Relaxed structures: Y2Cu2Sn

In Y2Cu2Sn, every Y atom was replaced by Ca or La. Each began in the structure of Y2Cu2Sn, and the atoms and the lattice relaxed within its symmetry.

Y2Cu2Sn (Cmmm), relaxed in r2SCAN (our DFT code):
{"group": "Cmmm", "cell": {"a": 4.278, "b": 13.621, "c": 3.645}, "sites": [["Cu", "4j", 0, 0.2974, 0.5], ["Sn", "2c", 0, 0.5, 0.5], ["Y", "4i", 0, 0.1315, 0]]}

Y2Cu2Sn (Cmmm), relaxed in HISS (our DFT code):
{"group": "Cmmm", "cell": {"a": 4.371, "b": 13.723, "c": 3.577}, "sites": [["Cu", "4j", 0, 0.2978, 0.5], ["Sn", "2c", 0, 0.5, 0.5], ["Y", "4i", 0, 0.13, 0]]}

Y2Cu2Sn (Cmmm), relaxed in HSE06 (our DFT code):
{"group": "Cmmm", "cell": {"a": 4.363, "b": 13.758, "c": 3.577}, "sites": [["Cu", "4j", 0, 0.2975, 0.5], ["Sn", "2c", 0, 0.5, 0.5], ["Y", "4i", 0, 0.13, 0]]}

Y2Cu2Sn (Cmmm), relaxed in LDA (CP2K):
{"group": "Cmmm", "cell": {"a": 4.2, "b": 13.419, "c": 3.523}, "sites": [["Cu", "4j", 0, 0.2984, 0.5], ["Sn", "2c", 0, 0.5, 0.5], ["Y", "4i", 0, 0.1314, 0]]}

Ca2Cu2Sn (Cmmm), relaxed in r2SCAN (our DFT code) (doubtful: it relaxed to a cell whose proportions differ from the given one's by over 8%):
{"group": "Cmmm", "cell": {"a": 4.023, "b": 14.131, "c": 3.922}, "sites": [["Ca", "4i", 0, 0.1304, 0], ["Cu", "4j", 0, 0.2988, 0.5], ["Sn", "2c", 0, 0.5, 0.5]]}

Ca2Cu2Sn (Cmmm), relaxed in HISS (our DFT code):
{"group": "Cmmm", "cell": {"a": 4.225, "b": 14.123, "c": 3.847}, "sites": [["Ca", "4i", 0, 0.1276, 0], ["Cu", "4j", 0, 0.302, 0.5], ["Sn", "2c", 0, 0.5, 0.5]]}

Ca2Cu2Sn (Cmmm), relaxed in HSE06 (our DFT code):
{"group": "Cmmm", "cell": {"a": 4.218, "b": 14.148, "c": 3.841}, "sites": [["Ca", "4i", 0, 0.1279, 0], ["Cu", "4j", 0, 0.301, 0.5], ["Sn", "2c", 0, 0.5, 0.5]]}

Ca2Cu2Sn (Cmmm), relaxed in LDA (CP2K) (doubtful: it relaxed to a cell whose proportions differ from the given one's by over 8%):
{"group": "Cmmm", "cell": {"a": 3.944, "b": 13.895, "c": 3.829}, "sites": [["Ca", "4i", 0, 0.1304, 0], ["Cu", "4j", 0, 0.2999, 0.5], ["Sn", "2c", 0, 0.5, 0.5]]}

La2Cu2Sn (Cmmm), relaxed in r2SCAN (our DFT code):
{"group": "Cmmm", "cell": {"a": 4.484, "b": 14.133, "c": 3.83}, "sites": [["Cu", "4j", 0, 0.2955, 0.5], ["La", "4i", 0, 0.1289, 0], ["Sn", "2c", 0, 0.5, 0.5]]}

La2Cu2Sn (Cmmm), relaxed in HISS (our DFT code):
{"group": "Cmmm", "cell": {"a": 4.525, "b": 14.335, "c": 3.797}, "sites": [["Cu", "4j", 0, 0.297, 0.5], ["La", "4i", 0, 0.1268, 0], ["Sn", "2c", 0, 0.5, 0.5]]}

La2Cu2Sn (Cmmm), relaxed in HSE06 (our DFT code):
{"group": "Cmmm", "cell": {"a": 4.514, "b": 14.364, "c": 3.784}, "sites": [["Cu", "4j", 0, 0.2965, 0.5], ["La", "4i", 0, 0.1272, 0], ["Sn", "2c", 0, 0.5, 0.5]]}

La2Cu2Sn (Cmmm), relaxed in LDA (CP2K):
{"group": "Cmmm", "cell": {"a": 4.373, "b": 13.998, "c": 3.736}, "sites": [["Cu", "4j", 0, 0.2971, 0.5], ["La", "4i", 0, 0.1287, 0], ["Sn", "2c", 0, 0.5, 0.5]]}

Ca2Cu2Sn (Cmmm), held on the lattice of Y2Cu2Sn, relaxed in PBEsol (our DFT code):
{"group": "Cmmm", "cell": {"a": 4.251, "b": 13.531, "c": 3.568}, "sites": [["Ca", "4i", 0, 0.1286, 0], ["Cu", "4j", 0, 0.299, 0.5], ["Sn", "2c", 0, 0.5, 0.5]]}

Ca2Cu2Sn (Cmmm), held on the lattice of Y2Cu2Sn, relaxed in r2SCAN (our DFT code):
{"group": "Cmmm", "cell": {"a": 4.279, "b": 13.621, "c": 3.644}, "sites": [["Ca", "4i", 0, 0.1286, 0], ["Cu", "4j", 0, 0.2987, 0.5], ["Sn", "2c", 0, 0.5, 0.5]]}

Ca2Cu2Sn (Cmmm), held on the lattice of Y2Cu2Sn, relaxed in HISS (our DFT code):
{"group": "Cmmm", "cell": {"a": 4.371, "b": 13.723, "c": 3.577}, "sites": [["Ca", "4i", 0, 0.1255, 0], ["Cu", "4j", 0, 0.3013, 0.5], ["Sn", "2c", 0, 0.5, 0.5]]}

Ca2Cu2Sn (Cmmm), held on the lattice of Y2Cu2Sn, relaxed in HSE06 (our DFT code):
{"group": "Cmmm", "cell": {"a": 4.363, "b": 13.759, "c": 3.577}, "sites": [["Ca", "4i", 0, 0.1258, 0], ["Cu", "4j", 0, 0.3003, 0.5], ["Sn", "2c", 0, 0.5, 0.5]]}

Ca2Cu2Sn (Cmmm), held on the lattice of Y2Cu2Sn, relaxed in LDA (CP2K):
{"group": "Cmmm", "cell": {"a": 4.199, "b": 13.42, "c": 3.523}, "sites": [["Ca", "4i", 0, 0.1284, 0], ["Cu", "4j", 0, 0.299, 0.5], ["Sn", "2c", 0, 0.5, 0.5]]}
